Crystal record: Hf2NiAl (Pmm2)

This crystal was derived from Sc2NiAl (Pmm2) by replacing Sc by Hf.

How was it computed?
Structure relaxed by r2SCAN in our DFT code. Relaxed separately: the hybrid HSE06 (our DFT code), PBEsol (our DFT code) and the machine-learned potential PET-OMat-S.

Computing times, on virtual CPUs of a shared AMD EPYC server
Method | k-points | One run
r2SCAN (our DFT code) | 11×8×8 | 67 s on 1 CPU
r2SCAN (GPAW) | 11×8×8 | not given
PBEsol (our DFT code) | 11×8×8 | 45 s on 1 CPU
SCAN+rVV10 (VASP) | 11×8×8 | not given
r2SCAN (our DFT code, second run) | 11×8×8 | 2 min on 1 CPU
HSE06 (our DFT code) | 9×7×7 | 56 s on 4 CPUs
HISS (our DFT code) | 9×7×7 | 54 s on 4 CPUs
PET-OMat-S | n/a | under 1 s on 1 CPU
One run is the wall time to compute the 4-atom cell from scratch, at fixed geometry with those k-points, plus any analysis of its bands, orbitals and charges, which differs between methods.

A machine-learned potential finds that this structure, once disturbed, distorts and gains at least 13 meV per atom. The properties listed below are for a state with no moment on Ni. HSE06 tends to make a metal's bands too wide and its moments too large, so a GGA is often nearer to measurement. The density of states is a broadened average over interpolated bands, and can be 20% or more from the value at the Fermi level itself.

Where are the atoms?
The crystal is orthorhombic, Pmm2 (No. 25), with a = 3.279 Å, b = 4.492 Å, c = 4.728 Å. Its sites are Al 1d (1/2, 1/2, 0.930); Hf 1a (0, 0, 0.995), 1b (0, 1/2, 0.444); Ni 1c (1/2, 0, 0.577).

What does the calculation predict?
Property | r2SCAN | HSE06 | PBEsol | PET-OMat-S
Formation energy (eV/atom) | −0.289 | −0.283 | −0.283 | −0.289
Volume per atom (Å³) | 17.41 | 17.61 | 17.07 | 17.59
Bulk modulus (GPa) | n/a | 121 | 122 | 112
Density of states at E_F (states/eV per atom) | 0.81 | 0.56 | 0.93 | n/a
Shear modulus (GPa) | n/a | 44 | 31 | 24
Debye temperature from elasticity (K) | n/a | 264 | 222 | 197
Highest phonon at Γ (cm⁻¹) | n/a | 338 | 342 | 332

It has no band gap in r2SCAN, and the states at the Fermi level are mainly Hf d and Ni d. It has none in HSE06 or HISS either.

What is known of its stability?
At 0 K, PBEsol finds no imaginary vibration at the zone centre, though PET-OMat-S finds it unstable, with imaginary vibration in a supercell of 64 atoms (down to 48i cm⁻¹).